Orthorhombic AuCuSn2 from first principles

The starting structure is that of AuSn (P6_3/mmc), with 1/2 of the Au replaced by Cu in one ordered arrangement.

PBE: plane-wave DFT (GPAW), gave the structure
SevenNet-0: machine-learned potential, relaxed for itself

Computing times, on virtual CPUs of a shared server
Method | k-points | One run
PBE (GPAW) | 7×9×5 | 3.6 min on 8 CPUs
r2SCAN (VASP) | 7×9×5 | not given
SevenNet-0 | n/a | under 1 s on 1 CPU
One run is the wall time to compute the 8-atom cell from scratch, at fixed geometry with those k-points, plus any analysis of its bands, orbitals and charges, which differs between methods.

The density of states is a broadened average over interpolated bands, and can be 20% or more from the value at the Fermi level itself. The k-mesh alone can make changes of about 3% in the density of states, so its trend here is hardly resolved.

Orthorhombic, Pmma (No. 51), with a = 5.446 Å, b = 4.223 Å, c = 7.546 Å
Cu 2a (0, 0, 0)
Sn 2e (1/4, 0, 0.309), 2f (3/4, 1/2, 0.152)
Au 2d (0, 1/2, 1/2)

Formation energy (eV/atom): PBE gives −0.089, SevenNet-0 gives −0.102
Volume per atom (Å³): PBE gives 21.69, SevenNet-0 gives 21.60
Density of states at E_F (states/eV per atom): PBE gives 0.36

It has no band gap in PBE.

At 0 K, SevenNet-0 finds almost no stiffness against one strain.